Relaxed structures: ScGe2TaO6

Hydrostatic pressure was applied to ScGe2TaO6. The atoms and the lattice relaxed at each pressure.

ScGe2TaO6 (Fm-3m), unstable to distortion according to a learned potential, relaxed in r2SCAN (VASP):
{"group": "Fm-3m", "cell": {"a": 8.016}, "sites": [["Ge", "8c", 0.25, 0.25, 0.25], ["O", "24e", 0, 0, 0.2551], ["Sc", "4a", 0, 0, 0], ["Ta", "4b", 0, 0, 0.5]]}

ScGe2TaO6 (Fm-3m), unstable to distortion according to a learned potential, relaxed in PBE (VASP):
{"group": "Fm-3m", "cell": {"a": 8.063}, "sites": [["Ge", "8c", 0.25, 0.25, 0.25], ["O", "24e", 0, 0, 0.2549], ["Sc", "4a", 0, 0, 0], ["Ta", "4b", 0, 0, 0.5]]}

ScGe2TaO6 (Fm-3m), unstable to distortion according to a learned potential, relaxed in TPSS (VASP):
{"group": "Fm-3m", "cell": {"a": 8.031}, "sites": [["Ge", "8c", 0.25, 0.25, 0.25], ["O", "24e", 0, 0, 0.2546], ["Sc", "4a", 0, 0, 0], ["Ta", "4b", 0, 0, 0.5]]}

ScGe2TaO6 (Fm-3m), at 1.5 GPa, relaxed in r2SCAN (VASP):
{"group": "Fm-3m", "cell": {"a": 7.994}, "sites": [["Ge", "8c", 0.25, 0.25, 0.25], ["O", "24e", 0, 0, 0.2549], ["Sc", "4a", 0, 0, 0], ["Ta", "4b", 0, 0, 0.5]]}

ScGe2TaO6 (Fm-3m), at 1.5 GPa, relaxed in PBEsol (GPAW):
{"group": "Fm-3m", "cell": {"a": 7.95}, "sites": [["Ge", "8c", 0.25, 0.25, 0.25], ["O", "24e", 0, 0, 0.254], ["Sc", "4a", 0, 0, 0], ["Ta", "4b", 0, 0, 0.5]]}

ScGe2TaO6 (Fm-3m), at 1.5 GPa, relaxed in PBE (VASP):
{"group": "Fm-3m", "cell": {"a": 8.038}, "sites": [["Ge", "8c", 0.25, 0.25, 0.25], ["O", "24e", 0, 0, 0.2547], ["Sc", "4a", 0, 0, 0], ["Ta", "4b", 0, 0, 0.5]]}

ScGe2TaO6 (Fm-3m), at 1.5 GPa, relaxed in TPSS (VASP):
{"group": "Fm-3m", "cell": {"a": 8.008}, "sites": [["Ge", "8c", 0.25, 0.25, 0.25], ["O", "24e", 0, 0, 0.2544], ["Sc", "4a", 0, 0, 0], ["Ta", "4b", 0, 0, 0.5]]}

ScGe2TaO6 (Fm-3m), at 3 GPa, relaxed in r2SCAN (VASP):
{"group": "Fm-3m", "cell": {"a": 7.973}, "sites": [["Ge", "8c", 0.25, 0.25, 0.25], ["O", "24e", 0, 0, 0.2547], ["Sc", "4a", 0, 0, 0], ["Ta", "4b", 0, 0, 0.5]]}

ScGe2TaO6 (Fm-3m), at 3 GPa, relaxed in PBEsol (GPAW):
{"group": "Fm-3m", "cell": {"a": 7.929}, "sites": [["Ge", "8c", 0.25, 0.25, 0.25], ["O", "24e", 0, 0, 0.2538], ["Sc", "4a", 0, 0, 0], ["Ta", "4b", 0, 0, 0.5]]}

ScGe2TaO6 (Fm-3m), at 3 GPa, relaxed in PBE (VASP):
{"group": "Fm-3m", "cell": {"a": 8.015}, "sites": [["Ge", "8c", 0.25, 0.25, 0.25], ["O", "24e", 0, 0, 0.2545], ["Sc", "4a", 0, 0, 0], ["Ta", "4b", 0, 0, 0.5]]}

ScGe2TaO6 (Fm-3m), at 3 GPa, relaxed in TPSS (VASP):
{"group": "Fm-3m", "cell": {"a": 7.986}, "sites": [["Ge", "8c", 0.25, 0.25, 0.25], ["O", "24e", 0, 0, 0.2543], ["Sc", "4a", 0, 0, 0], ["Ta", "4b", 0, 0, 0.5]]}

ScGe2TaO6 (Fm-3m), at 4.5 GPa, relaxed in r2SCAN (VASP):
{"group": "Fm-3m", "cell": {"a": 7.952}, "sites": [["Ge", "8c", 0.25, 0.25, 0.25], ["O", "24e", 0, 0, 0.2545], ["Sc", "4a", 0, 0, 0], ["Ta", "4b", 0, 0, 0.5]]}

ScGe2TaO6 (Fm-3m), at 4.5 GPa, relaxed in PBEsol (GPAW):
{"group": "Fm-3m", "cell": {"a": 7.908}, "sites": [["Ge", "8c", 0.25, 0.25, 0.25], ["O", "24e", 0, 0, 0.2537], ["Sc", "4a", 0, 0, 0], ["Ta", "4b", 0, 0, 0.5]]}

ScGe2TaO6 (Fm-3m), at 4.5 GPa, relaxed in PBE (VASP):
{"group": "Fm-3m", "cell": {"a": 7.992}, "sites": [["Ge", "8c", 0.25, 0.25, 0.25], ["O", "24e", 0, 0, 0.2543], ["Sc", "4a", 0, 0, 0], ["Ta", "4b", 0, 0, 0.5]]}

ScGe2TaO6 (Fm-3m), at 4.5 GPa, relaxed in TPSS (VASP):
{"group": "Fm-3m", "cell": {"a": 7.965}, "sites": [["Ge", "8c", 0.25, 0.25, 0.25], ["O", "24e", 0, 0, 0.2541], ["Sc", "4a", 0, 0, 0], ["Ta", "4b", 0, 0, 0.5]]}
